Crystal record: Fe3CuZn4 (Im-3m)

Fe3CuZn4 was modelled from Mn3CuZn4 (Im-3m; itself made from MnZn by substitution) by replacing Mn by Fe.

How was it computed?
Structure relaxed by PBE in the program VASP. Also run on that structure: LDA (Quantum ESPRESSO). Relaxed separately: the machine-learned potential PET-OMat-S.

Computing times, on virtual CPUs of a shared server
Method | k-points | One run
PBE (VASP) | 5×5×5 | not given
LDA (Quantum ESPRESSO) | 5×5×5 | 4.2 min on 8 CPUs
PET-OMat-S | n/a | under 1 s on 1 CPU
One run is the wall time to compute the 16-atom cell from scratch, at fixed geometry with those k-points, plus any analysis of its bands, orbitals and charges, which differs between methods.

A machine-learned potential finds that this structure, once disturbed, distorts and gains at least 70 meV per atom. The density of states is a broadened average over interpolated bands, and can be 20% or more from the value at the Fermi level itself. Bulk Fe3CuZn4 was computed with one antiparallel order, which can lower its symmetry. At its relaxed geometry under PBE, the parallel order ends about 105 meV per magnetic atom lower, so the moment, gap and stability given are not the ground state's.

Where are the atoms?
The crystal is cubic (Im-3m). Its 16-atom cell in POSCAR format:
Fe3CuZn4
1.0
4.1801 2.4134 -3.413
4.1801 -2.4134 3.413
0 -4.8268 -3.413
Fe Cu Zn
6 2 8
Direct
0 0 0.5
0.5 0 0
0 0.5 0
0.5 0.5 0
0 0.5 0.5
0.5 0 0.5
0 0 0
0.5 0.5 0.5
0.75 0.25 0.25
0.75 0.25 0.75
0.25 0.25 0.75
0.75 0.75 0.75
0.25 0.75 0.75
0.25 0.75 0.25
0.75 0.75 0.25
0.25 0.25 0.25

What is known of its stability?
At 0 K, PET-OMat-S finds it unstable against strain. In PBE it is unstable against its elements.

What does the calculation predict?
Method | Formation energy (eV/atom) | Volume per atom (Å³) | Density of states within 0.4 eV of E_F (states/eV per atom)
PBE | 0.128 | 12.91 | 1.05
PET-OMat-S | 0.082 | 12.69 | n/a
LDA | n/a | n/a | 1.16

It has no band gap in PBE, and the states at the Fermi level are mainly Fe d.